Relaxed structures: MgCuP

In MgCuP, every Cu atom was replaced by Ni, Ag or Au. Each began in the structure of MgCuP, and the atoms and the lattice relaxed within its symmetry.

MgCuP (P4/nmm), relaxed in r2SCANh (VASP):
{"group": "P4/nmm", "origin": 2, "cell": {"a": 3.817, "c": 6.128}, "sites": [["Cu", "2a", 0.25, 0.75, 0], ["Mg", "2c", 0.25, 0.25, 0.6673], ["P", "2c", 0.25, 0.25, 0.2483]]}

MgCuP (P4/nmm), relaxed in vdW-DF2 (SIESTA):
{"group": "P4/nmm", "origin": 2, "cell": {"a": 3.96, "c": 6.26}, "sites": [["Cu", "2a", 0.25, 0.75, 0], ["Mg", "2c", 0.25, 0.25, 0.6732], ["P", "2c", 0.25, 0.25, 0.2567]]}

MgNiP (P4/nmm), relaxed in LDA (GPAW):
{"group": "P4/nmm", "origin": 2, "cell": {"a": 3.736, "c": 5.802}, "sites": [["Mg", "2c", 0.25, 0.25, 0.6694], ["Ni", "2a", 0.25, 0.75, 0], ["P", "2c", 0.25, 0.25, 0.2248]]}

MgAgP (P4/nmm), relaxed in r2SCANh (VASP):
{"group": "P4/nmm", "origin": 2, "cell": {"a": 3.947, "c": 6.752}, "sites": [["Ag", "2a", 0.25, 0.75, 0], ["Mg", "2c", 0.25, 0.25, 0.6551], ["P", "2c", 0.25, 0.25, 0.2769]]}

MgAgP (P4/nmm), relaxed in vdW-DF2 (SIESTA):
{"group": "P4/nmm", "origin": 2, "cell": {"a": 4.108, "c": 6.949}, "sites": [["Ag", "2a", 0.25, 0.75, 0], ["Mg", "2c", 0.25, 0.25, 0.6627], ["P", "2c", 0.25, 0.25, 0.2866]]}

MgAuP (P4/nmm), unstable to distortion according to a learned potential, relaxed in LDA (GPAW):
{"group": "P4/nmm", "origin": 2, "cell": {"a": 4.087, "c": 6.24}, "sites": [["Au", "2a", 0.25, 0.75, 0], ["Mg", "2c", 0.25, 0.25, 0.6796], ["P", "2c", 0.25, 0.25, 0.2768]]}
